Relaxed structures: NbB2

Hydrostatic pressure was applied to NbB2. The atoms and the lattice relaxed at each pressure.

NbB2 (P6/mmm), at 2 GPa, relaxed in PBE (GPAW):
{"group": "P6/mmm", "cell": {"a": 3.099, "c": 3.308}, "sites": [["B", "2d", "1/3", "2/3", 0.5], ["Nb", "1a", 0, 0, 0]]}

NbB2 (P6/mmm), at 2 GPa, relaxed in r2SCAN (our DFT code):
{"group": "P6/mmm", "cell": {"a": 3.097, "c": 3.311}, "sites": [["B", "2d", "1/3", "2/3", 0.5], ["Nb", "1a", 0, 0, 0]]}

NbB2 (P6/mmm), at 4 GPa, relaxed in PBE (GPAW):
{"group": "P6/mmm", "cell": {"a": 3.093, "c": 3.299}, "sites": [["B", "2d", "1/3", "2/3", 0.5], ["Nb", "1a", 0, 0, 0]]}

NbB2 (P6/mmm), at 4 GPa, relaxed in r2SCAN (our DFT code):
{"group": "P6/mmm", "cell": {"a": 3.091, "c": 3.302}, "sites": [["B", "2d", "1/3", "2/3", 0.5], ["Nb", "1a", 0, 0, 0]]}

NbB2 (P6/mmm), at 6 GPa, relaxed in PBE (GPAW):
{"group": "P6/mmm", "cell": {"a": 3.087, "c": 3.291}, "sites": [["B", "2d", "1/3", "2/3", 0.5], ["Nb", "1a", 0, 0, 0]]}

NbB2 (P6/mmm), at 6 GPa, relaxed in r2SCAN (our DFT code):
{"group": "P6/mmm", "cell": {"a": 3.086, "c": 3.294}, "sites": [["B", "2d", "1/3", "2/3", 0.5], ["Nb", "1a", 0, 0, 0]]}
